Orthorhombic Li2Pt2Ga from first principles

This crystal was modelled from Mg2Pt2Ga (Immm) by replacing Mg by Li.

Method
r2SCAN: meta-GGA DFT (VASP), gave the structure
PBEsol: plane-wave DFT (VASP), relaxed for itself
PET-MAD-S 1.6: machine-learned potential, relaxed for itself

Computing times, on virtual CPUs of a shared Intel Xeon server
Method | k-points | One run
r2SCAN (VASP) | 11×11×11 | 5.3 min on 2 CPUs
PBEsol (VASP) | 11×11×11 | 3.2 min on 1 CPU
mBEEF (VASP) | 11×11×11 | 8.2 min on 1 CPU
PET-MAD-S 1.6 | n/a | under 1 s on 1 CPU
One run is the wall time to compute the 5-atom cell from scratch, at fixed geometry with those k-points, plus any analysis of its bands, orbitals and charges, which differs between methods.

A machine-learned potential finds that this structure, once disturbed, distorts and gains at least 60 meV per atom. The density of states is a broadened average over interpolated bands, and can be 20% or more from the value at the Fermi level itself.

Properties
Property | r2SCAN | PBEsol | PET-MAD-S 1.6
Formation energy (eV/atom) | −0.653 | −0.546 | −0.646
Volume per atom (Å³) | 15.68 | 15.37 | 15.96
Bulk modulus (GPa) | n/a | n/a | 71
Density of states at E_F (states/eV per atom) | 0.22 | 0.23 | n/a

It has no band gap in r2SCAN, and the states at the Fermi level are mainly Pt d and Pt p.

Stability
At 0 K, PET-MAD-S 1.6 finds it unstable, with imaginary vibration in a supercell of 40 atoms (down to 43i cm⁻¹).

Structure
The crystal is orthorhombic (Immm). Its primitive cell in extended XYZ format, in Å:
5
Lattice="-1.9508 2.7726 3.6243 1.9508 -2.7726 3.6243 1.9508 2.7726 -3.6243" pbc="T T T"
Li 0 0 2.21
Li 0 0 5.038
Ga 1.951 0 0
Pt 0 1.488 0
Pt 0 4.057 0